Relaxed structures: Cd4LaZn

In Cd4LaZn, a fraction x of the Zn atoms was replaced by Li. Every composition used one cell of 12 atoms with 2 of these sites, and the atoms and the lattice relaxed.

Cd4LaZn (Pmma), unstable to distortion according to a learned potential, relaxed in r2SCAN (VASP):
{"group": "Pmma", "cell": {"a": 7.973, "b": 4.501, "c": 7.745}, "sites": [["Cd", "2a", 0, 0, 0], ["Cd", "2f", 0.25, 0.5, 0.0618], ["Cd", "4j", 0.0598, 0.5, 0.6868], ["La", "2e", 0.25, 0, 0.3762], ["Zn", "2e", 0.25, 0, 0.7739]]}

Cd8La2LiZn (Pmm2), relaxed in PBEsol (Quantum ESPRESSO):
{"group": "Pmm2", "cell": {"a": 4.389, "b": 8.035, "c": 7.575}, "sites": [["Cd", "1c", 0.5, 0, 0.9413], ["Cd", "1d", 0.5, 0.5, 0.0615], ["Cd", "2g", 0, 0.2513, 0.0063], ["Cd", "2h", 0.5, 0.1891, 0.3098], ["Cd", "2h", 0.5, 0.3085, 0.6874], ["La", "1a", 0, 0, 0.6212], ["La", "1b", 0, 0.5, 0.3817], ["Li", "1a", 0, 0, 0.2079], ["Zn", "1b", 0, 0.5, 0.7793]]}

Cd4LaLi (Pmma), relaxed in PBEsol (Quantum ESPRESSO):
{"group": "Pmma", "cell": {"a": 8.364, "b": 4.228, "c": 7.533}, "sites": [["Cd", "2a", 0, 0, 0], ["Cd", "2f", 0.25, 0.5, 0.0573], ["Cd", "4j", 0.0577, 0.5, 0.6916], ["La", "2e", 0.25, 0, 0.3846], ["Li", "2e", 0.25, 0, 0.7997]]}
